Crystal record: MgPtVO4 (Imma)

The starting structure is that of LiFeSnO4 (Imma), with Fe replaced by V, Li replaced by Mg, and Sn replaced by Pt.

VASP relaxed the atoms and the lattice in PBE+U, with PBE PAW potentials (O, Mg, V_pv, Pt), a 520 eV cutoff, Gaussian smearing of 0.05 eV, U = 3.25 eV on V d and 5×5×5 k-points along the computed cell's own vectors. r2SCAN was run once at that geometry, with no U, from the same starting spins. The spins are collinear and spin–orbit coupling is left out, so no moment has an orbital part. An atom's moment is the part within a sphere round it, so the atoms' moments needn't add up to the cell's. In a test, such moments on V to Ni lay typically 0.2 to 0.4 μB from measured ordered moments. In a test, a search of spin orders like the one below ended with antiparallel spins for three in four known antiferromagnets, and with parallel ones for seven in eight ferromagnets.

Computing times, on virtual CPUs of a shared server
Method | k-points | Work | Runs | Total CPU time
PBE+U (VASP) | 5×5×5 | 1 cell of 14 atoms, relaxed | 7 | 6.9 h
r2SCAN (VASP) | 5×5×5 | 1 cell of 14 atoms, fixed geometry | 1 | 33 min
A total includes any relaxation, mostly from another method's geometry, and further runs for band edges, spin states, other properties or references, whose cells and meshes can differ.

A machine-learned potential finds that the relaxed structure, once disturbed, distorts and gains about 59 meV per atom or more. In a metal, r2SCAN tends to overstate moments. The PBE+U formation energy is against the pure elements, each relaxed by the same method but with no U on V. It includes the fitted corrections of Wang et al. (2021) that the Materials Project uses: −0.687 eV for each O and −1.700 eV for each V. In a test on known compounds, such values lay typically 0.05 eV per atom from measured enthalpies, and over 0.18 in one case of ten. It doesn't show whether the crystal is stable against other compounds.

The crystal is orthorhombic, Imma (No. 74), with a = 6.195 Å, b = 6.395 Å, c = 8.378 Å. These and the sites are of the conventional cell, and the computed one has 14 atoms.

Element | Site | Position | Spin moment in PBE+U (μB) | Spin moment in r2SCAN (μB)
O | 8h | 0, 0.0273, 0.2470 | −0.01 | 0.00
O | 8i | 0.2378, 1/4, 0.0070 | −0.08 | −0.04
Mg | 4e | 0, 1/4, 0.6338 | 0.00 | 0.00
V | 4c | 1/4, 1/4, 1/4 | 1.94 | 2.02
Pt | 4a | 0, 0, 0 | −0.30 | −0.07

Net spin moment of the 14-atom cell: PBE+U gives 3.04 μB, r2SCAN gives 4.03 μB
Formation energy: PBE+U gives −1.943 eV/atom
Volume: PBE+U gives 11.85 Å³ per atom

In PBE+U the state given has parallel spins, and no gap or one of under 0.1 eV. Its spins started with sizes of 3 μB on V. The crystal was first relaxed from a start with parallel spins, and two other patterns of signs were then tried at that geometry. The first state is the one given. The nearest other had antiparallel spins that cancel, and lay 3 meV per atom of V above it. So small a difference leaves the true order open. The relaxation kept the symmetry of the atoms and their starting spins. Any distortions of under 0.02 Å were then averaged out. r2SCAN reached another spin state than PBE+U did.